Relaxed structures: ZrTiNi2Ge4

In ZrTiNi2Ge4, every Ti atom was replaced by V, Mo or Hf. Each began in the structure of ZrTiNi2Ge4, and the atoms and the lattice relaxed within its symmetry.

ZrTiNi2Ge4 (P4mm), relaxed in HSE06:
{"group": "P4mm", "cell": {"a": 3.766, "c": 8.579}, "sites": [["Ge", "1a", 0, 0, 0.566], ["Ge", "1b", 0.5, 0.5, 0.8971], ["Ge", "2c", 0, 0.5, 0.2533], ["Ni", "2c", 0, 0.5, 0.7303], ["Ti", "1b", 0.5, 0.5, 0.4903], ["Zr", "1a", 0, 0, 0.997]]}

ZrVNi2Ge4 (P4mm), spin-polarized, relaxed in r2SCAN+rVV10:
{"group": "P4mm", "cell": {"a": 3.679, "c": 8.739}, "sites": [["Ge", "1a", 0, 0, 0.5601], ["Ge", "1b", 0.5, 0.5, 0.8978], ["Ge", "2c", 0, 0.5, 0.258], ["Ni", "2c", 0, 0.5, 0.7283], ["V", "1b", 0.5, 0.5, 0.4797], ["Zr", "1a", 0, 0, 0.0074]]}

ZrVNi2Ge4 (P4mm), spin-polarized, relaxed in HSE06 (doubtful):
{"group": "P4mm", "cell": {"a": 3.736, "c": 8.659}, "sites": [["Ge", "1a", 0, 0, 0.5643], ["Ge", "1b", 0.5, 0.5, 0.8995], ["Ge", "2c", 0, 0.5, 0.256], ["Ni", "2c", 0, 0.5, 0.7282], ["V", "1b", 0.5, 0.5, 0.4817], ["Zr", "1a", 0, 0, 0.0038]]}

ZrMoNi2Ge4 (P4mm), spin-polarized, relaxed in r2SCAN+rVV10:
{"group": "P4mm", "cell": {"a": 3.671, "c": 8.889}, "sites": [["Ge", "1a", 0, 0, 0.5673], ["Ge", "1b", 0.5, 0.5, 0.8989], ["Ge", "2c", 0, 0.5, 0.2524], ["Mo", "1b", 0.5, 0.5, 0.4737], ["Ni", "2c", 0, 0.5, 0.7327], ["Zr", "1a", 0, 0, 0.0077]]}

ZrMoNi2Ge4 (P4mm), spin-polarized, relaxed in HSE06:
{"group": "P4mm", "cell": {"a": 3.678, "c": 8.866}, "sites": [["Ge", "1a", 0, 0, 0.5666], ["Ge", "1b", 0.5, 0.5, 0.9002], ["Ge", "2c", 0, 0.5, 0.2518], ["Mo", "1b", 0.5, 0.5, 0.4726], ["Ni", "2c", 0, 0.5, 0.7333], ["Zr", "1a", 0, 0, 0.008]]}

ZrHfNi2Ge4 (P4mm), relaxed in HSE06:
{"group": "P4mm", "cell": {"a": 3.815, "c": 8.759}, "sites": [["Ge", "1a", 0, 0, 0.5794], ["Ge", "1b", 0.5, 0.5, 0.8978], ["Ge", "2c", 0, 0.5, 0.2416], ["Hf", "1b", 0.5, 0.5, 0.4888], ["Ni", "2c", 0, 0.5, 0.7376], ["Zr", "1a", 0, 0, 0.9932]]}

ZrVNi2Ge4 (P4mm), held on the lattice of ZrTiNi2Ge4, spin-polarized, relaxed in r2SCAN+rVV10:
{"group": "P4mm", "cell": {"a": 3.735, "c": 8.696}, "sites": [["Ge", "1a", 0, 0, 0.563], ["Ge", "1b", 0.5, 0.5, 0.8971], ["Ge", "2c", 0, 0.5, 0.2576], ["Ni", "2c", 0, 0.5, 0.7283], ["V", "1b", 0.5, 0.5, 0.4807], ["Zr", "1a", 0, 0, 0.0051]]}

ZrVNi2Ge4 (P4mm), held on the lattice of ZrTiNi2Ge4, spin-polarized, relaxed in HSE06 (doubtful):
{"group": "P4mm", "cell": {"a": 3.767, "c": 8.576}, "sites": [["Ge", "1a", 0, 0, 0.5646], ["Ge", "1b", 0.5, 0.5, 0.8999], ["Ge", "2c", 0, 0.5, 0.256], ["Ni", "2c", 0, 0.5, 0.7281], ["V", "1b", 0.5, 0.5, 0.4827], ["Zr", "1a", 0, 0, 0.0022]]}
